Relaxed structures: KCu2VSe4

The amount of Co in KCu2VSe4 was varied, by putting it in place of one Cu atom (site 2 of 2) in cells of 32 and 16 atoms. In each cell the atoms and the lattice relaxed.

KCu2VSe4 (Ama2), relaxed in PBE (VASP):
{"group": "Ama2", "cell": {"a": 7.744, "b": 18.905, "c": 5.623}, "sites": [["Cu", "4a", 0, 0, 0.735], ["Cu", "4b", 0.25, 0.1079, 0.251], ["K", "4b", 0.25, 0.3142, 0.4827], ["Se", "4b", 0.25, 0.0047, 0.9938], ["Se", "4b", 0.25, 0.2076, 0.9828], ["Se", "8c", 0.0023, 0.1094, 0.5132], ["V", "4b", 0.25, 0.1072, 0.7502]]}

Co substituting for Cu (site 2 of 2) in KCu2VSe4 (Ama2), 12.5% Co, spin-polarized, relaxed in PBE (VASP):
32
Lattice="-7.7596 -0.0081 -5.608 7.7596 -0.0081 -5.608 0 -9.4381 -2.8177" pbc="T T T"
Se 0.004 -7.395 -11.131
Cu 3.883 -9.439 -9.921
V 1.938 -7.428 -9.82
Cu -1.94 -2.053 -9.817
Se -5.834 -9.373 -8.459
Se 1.954 -9.373 -8.459
K 5.82 -5.993 -8.486
K -1.94 -5.909 -8.506
Se -5.835 -5.531 -8.514
Se 1.956 -5.531 -8.514
Se 3.935 -2.033 -8.432
Se -3.859 -2.096 -8.333
Se -0.021 -2.096 -8.333
Cu -3.881 -0.027 -7.067
Cu 0.002 -0.027 -7.067
Cu -5.847 -7.42 -7.011
Cu 1.967 -7.42 -7.011
V -1.94 -2.031 -7.004
V 5.82 -2.008 -7.041
Se 5.82 -3.914 -5.74
K -5.921 -3.497 -5.714
K 2.041 -3.497 -5.714
Se -3.914 -7.368 -5.557
Se 0.034 -7.368 -5.557
Se -1.94 -3.906 -5.638
Se -1.94 -0.128 -5.588
Se 5.82 -0.081 -5.646
Se 3.876 -7.387 -5.523
Cu -0.004 -9.431 -4.313
V 1.942 -7.42 -4.212
Co -1.94 -2.065 -4.223
Se -0.055 -2.025 -2.824

Co substituting for Cu (site 2 of 2) in KCu2VSe4 (Ama2), 25% Co, spin-polarized, relaxed in PBE (VASP):
16
Lattice="0 0.0184 5.5876 7.7618 0 0 0 9.4354 2.8248" pbc="T T T"
Cu 1.94 2.021 1.418
Se 5.821 5.543 2.745
K 1.94 5.968 2.708
Se 0.017 2.074 2.884
Se 3.864 2.074 2.884
Se 5.821 9.327 2.85
V 1.94 2.031 4.206
Co 5.821 7.365 4.194
K 5.821 3.485 5.543
Se 1.94 3.93 5.509
Se 1.94 0.082 5.561
Se 3.933 7.414 5.602
Se 7.709 7.414 5.602
V 5.821 7.456 6.989
Cu 3.887 9.444 6.953
Cu 7.756 9.444 6.953
